Relaxed structures: YScSb2

In YScSb2, every Sb atom was replaced by P or As. Each began in the structure of YScSb2, and the atoms and the lattice relaxed within its symmetry.

YScSb2 (R-3m), relaxed in LDA (ABINIT):
{"group": "R-3m", "cell": {"a": 4.174, "c": 20.431}, "sites": [["Sb", "6c", 0, 0, 0.2447], ["Sc", "3b", 0, 0, 0.5], ["Y", "3a", 0, 0, 0]]}

YScSb2 (R-3m), relaxed in SCAN+rVV10 (VASP):
{"group": "R-3m", "cell": {"a": 4.256, "c": 20.782}, "sites": [["Sb", "6c", 0, 0, 0.2449], ["Sc", "3b", 0, 0, 0.5], ["Y", "3a", 0, 0, 0]]}

YScP2 (R-3m), relaxed in PBEsol (Quantum ESPRESSO):
{"group": "R-3m", "cell": {"a": 3.84, "c": 18.76}, "sites": [["P", "6c", 0, 0, 0.2447], ["Sc", "3b", 0, 0, 0.5], ["Y", "3a", 0, 0, 0]]}

YScP2 (R-3m), relaxed in LDA (ABINIT):
{"group": "R-3m", "cell": {"a": 3.808, "c": 18.603}, "sites": [["P", "6c", 0, 0, 0.2445], ["Sc", "3b", 0, 0, 0.5], ["Y", "3a", 0, 0, 0]]}

YScP2 (R-3m), relaxed in SCAN+rVV10 (VASP):
{"group": "R-3m", "cell": {"a": 3.879, "c": 18.994}, "sites": [["P", "6c", 0, 0, 0.245], ["Sc", "3b", 0, 0, 0.5], ["Y", "3a", 0, 0, 0]]}

YScAs2 (R-3m), relaxed in r2SCAN (VASP):
{"group": "R-3m", "cell": {"a": 4.003, "c": 19.562}, "sites": [["As", "6c", 0, 0, 0.2451], ["Sc", "3b", 0, 0, 0.5], ["Y", "3a", 0, 0, 0]]}

YScAs2 (R-3m), relaxed in PBEsol (Quantum ESPRESSO):
{"group": "R-3m", "cell": {"a": 3.952, "c": 19.306}, "sites": [["As", "6c", 0, 0, 0.2448], ["Sc", "3b", 0, 0, 0.5], ["Y", "3a", 0, 0, 0]]}

YScAs2 (R-3m), relaxed in LDA (ABINIT):
{"group": "R-3m", "cell": {"a": 3.912, "c": 19.117}, "sites": [["As", "6c", 0, 0, 0.2446], ["Sc", "3b", 0, 0, 0.5], ["Y", "3a", 0, 0, 0]]}

YScAs2 (R-3m), relaxed in SCAN+rVV10 (VASP):
{"group": "R-3m", "cell": {"a": 3.985, "c": 19.479}, "sites": [["As", "6c", 0, 0, 0.2451], ["Sc", "3b", 0, 0, 0.5], ["Y", "3a", 0, 0, 0]]}

YScAs2 (R-3m), held on the lattice of YScSb2, relaxed in r2SCAN (VASP):
{"group": "R-3m", "cell": {"a": 4.281, "c": 20.944}, "sites": [["As", "6c", 0, 0, 0.2458], ["Sc", "3b", 0, 0, 0.5], ["Y", "3a", 0, 0, 0]]}

YScAs2 (R-3m), held on the lattice of YScSb2, relaxed in PBEsol (Quantum ESPRESSO):
{"group": "R-3m", "cell": {"a": 4.215, "c": 20.623}, "sites": [["As", "6c", 0, 0, 0.2455], ["Sc", "3b", 0, 0, 0.5], ["Y", "3a", 0, 0, 0]]}

YScAs2 (R-3m), held on the lattice of YScSb2, relaxed in LDA (ABINIT):
{"group": "R-3m", "cell": {"a": 4.174, "c": 20.433}, "sites": [["As", "6c", 0, 0, 0.2453], ["Sc", "3b", 0, 0, 0.5], ["Y", "3a", 0, 0, 0]]}

YScAs2 (R-3m), held on the lattice of YScSb2, relaxed in SCAN+rVV10 (VASP):
{"group": "R-3m", "cell": {"a": 4.255, "c": 20.784}, "sites": [["As", "6c", 0, 0, 0.2457], ["Sc", "3b", 0, 0, 0.5], ["Y", "3a", 0, 0, 0]]}
